Orthorhombic NaCoCrO4 from first principles

The starting structure is that of NaCo2O4 (Pmmn), with the Co on one of its sites replaced by Cr.

VASP relaxed the atoms and the lattice in PBE+U, with PBE PAW potentials (O, Na_pv, Cr_pv, Co), a 520 eV cutoff, Gaussian smearing of 0.05 eV, U = 3.7 eV on Cr d, U = 3.32 eV on Co d and 4×2×5 k-points along the computed cell's own vectors. r2SCAN was run once at that geometry, with no U, from the same starting spins. Its potential for Cr has the 3p shell in the core. The spins are collinear and spin–orbit coupling is left out, so no moment has an orbital part. An atom's moment is the part within a sphere round it, so the atoms' moments needn't add up to the cell's. In a test, such moments on V to Ni lay typically 0.2 to 0.4 μB from measured ordered moments. In a test, a search of spin orders like the one below ended with antiparallel spins for three in four known antiferromagnets, and with parallel ones for seven in eight ferromagnets.

Computing times, on virtual CPUs of a shared server
Method | k-points | Work | Runs | Total CPU time
PBE+U (VASP) | 4×2×5 | 1 cell of 28 atoms, relaxed | 13 | 23 h
r2SCAN (VASP) | 4×2×5 | 1 cell of 28 atoms, fixed geometry | 1 | 2.1 h
A total includes any relaxation, mostly from another method's geometry, and further runs for band edges, spin states, other properties or references, whose cells and meshes can differ.

The PBE+U formation energy is against the pure elements, each relaxed by the same method but with no U on Cr or Co. It includes the fitted corrections of Wang et al. (2021) that the Materials Project uses: −0.687 eV for each O, −1.999 eV for each Cr and −1.638 eV for each Co. In a test on known compounds, such values lay typically 0.05 eV per atom from measured enthalpies, and over 0.18 in one case of ten. It doesn't show whether the crystal is stable against other compounds.

The crystal is orthorhombic (Pmmn). Its 28-atom cell in JSON:
{"lattice_angstrom": [[5.7248, 0.0, 0.0], [0.0, 11.2983, 0.0], [0.0, 0.0, 4.964]], "species": ["O", "O", "O", "O", "O", "O", "O", "O", "O", "O", "O", "O", "O", "O", "O", "O", "Na", "Na", "Na", "Na", "Cr", "Cr", "Cr", "Cr", "Co", "Co", "Co", "Co"], "fractional": [[0.7488, 0.1599, 0.8365], [0.2512, 0.8401, 0.8365], [0.2488, 0.3401, 0.1635], [0.7512, 0.6599, 0.1635], [0.7512, 0.3401, 0.1635], [0.2488, 0.6599, 0.1635], [0.2512, 0.1599, 0.8365], [0.7488, 0.8401, 0.8365], [0.0, 0.3372, 0.6722], [0.0, 0.6628, 0.6722], [0.5, 0.1628, 0.3278], [0.5, 0.8372, 0.3278], [0.0, 0.8401, 0.3372], [0.0, 0.1599, 0.3372], [0.5, 0.6599, 0.6628], [0.5, 0.3401, 0.6628], [0.0, 0.0, 0.6755], [0.5, 0.5, 0.3245], [0.5, 0.0, 0.0228], [0.0, 0.5, 0.9772], [0.75, 0.25, 0.5], [0.25, 0.75, 0.5], [0.25, 0.25, 0.5], [0.75, 0.75, 0.5], [0.5, 0.2528, 0.9979], [0.5, 0.7472, 0.9979], [0.0, 0.2472, 0.0021], [0.0, 0.7528, 0.0021]]}

Spin moments in μB, in the same order of atoms:
PBE+U: −0.02 −0.02 −0.02 −0.02 −0.02 −0.02 −0.02 −0.02 −0.05 −0.05 −0.05 −0.05 −0.06 −0.06 −0.06 −0.06 0.00 0.00 0.00 0.00 2.11 2.11 2.11 2.11 0.02 0.02 0.02 0.02
r2SCAN: −0.02 −0.02 −0.02 −0.02 −0.02 −0.02 −0.02 −0.02 −0.06 −0.06 −0.06 −0.06 −0.07 −0.07 −0.07 −0.07 0.00 0.00 0.00 0.00 2.31 2.31 2.31 2.31 −0.17 −0.17 −0.17 −0.17

Property | Method and value
Net spin moment of the 28-atom cell | PBE+U gives 8.00 μB, r2SCAN gives 8.02 μB
Formation energy | PBE+U gives −1.805 eV/atom
Volume | PBE+U gives 11.47 Å³ per atom

In PBE+U the state given has parallel spins, and a gap at the computed k-points. Its spins started with sizes of 4 μB on Cr and 0.6 μB on Co. The crystal was first relaxed from a start with parallel spins, and two other patterns of signs were then tried at that geometry. The first state is the one given. The nearest other had antiparallel spins that cancel, and lay within 1 meV per atom of Cr of it, above or below. So small a difference leaves the true order open. The same was done from high starting moments on Co, which ended 80 meV per atom higher, with up to 2.8 μB on Co. The relaxation kept the symmetry of the atoms and their starting spins. Any distortions of under 0.02 Å were then averaged out.